Rb2GeBr3Cl2I (Cm)

This crystal was modelled from Cs2GeCl5I (I4mm) by replacing 60% of the Cl by Br in an ordered pattern, then replacing Cs by Rb.

We optimised the atoms and lattice with plane-wave PBEsol in VASP, keeping the symmetry. We then ran the hybrid HSE06 (VASP) on the result. For comparison we relaxed it with the machine-learned potential PET-OMat-S.

Computing times, on virtual CPUs of a shared AMD EPYC server
Method | k-points | One run
PBEsol (VASP) | 5×5×5 | not given
r2SCAN (GPAW) | 5×5×5 | 5.3 min on 6 CPUs
MVS (VASP) | 5×5×5 | not given
HSE06 (VASP) | 2×2×2 | not given
PET-OMat-S | n/a | under 1 s on 1 CPU
One run is the wall time to compute the 9-atom cell from scratch, at fixed geometry with those k-points, plus any analysis of its bands, orbitals and charges, which differs between methods. Semilocal runs correct the energies, forces and stresses of HSE06 (VASP) for a coarse k-mesh, and a single run's time leaves them out.

Spin-orbit coupling is left out of the properties listed below, though the crystal holds I. The formation energy's elemental references include the Br2 molecule and the I2 molecule. The HSE06 k-mesh is coarse, which can put its gap about 0.05 eV off.

The crystal is monoclinic (Cm). Its primitive cell in POSCAR format:
Rb2GeBr3Cl2I
1.0
-3.6881 3.6881 5.1426
3.7297 -3.7297 5.2063
3.7324 3.774 -5.1745
Cl Br Ge I Rb
2 3 1 1 2
Direct
0.9828 0.9646 0
0.9715 0.5227 0
0.9883 0.9832 0.4708
0.5196 0.9899 0
0.5174 0.5124 0.5292
0.7554 0.748 0
0.4852 0.4934 0
0.4979 0.0009 0.5003
0.9976 0.5005 0.4997

Property | Method and value
Band gap (eV) | PBEsol gives 0.40, HSE06 gives 1.38
Formation energy (eV/atom) | PBEsol gives −1.256, PET-OMat-S gives −1.277
Volume per atom (Å³) | PBEsol gives 32.01, PET-OMat-S gives 35.98
Bulk modulus (GPa) | PET-OMat-S gives 8
Harmonic-mean electron mass (m_e) | PBEsol gives 0.277, HSE06 gives 0.341

In PBEsol the gap is direct; the valence edge is mainly I p and Br p; the conduction edge is mainly Ge s and Br p.

At 0 K, PET-OMat-S finds no imaginary vibration in a supercell of 72 atoms.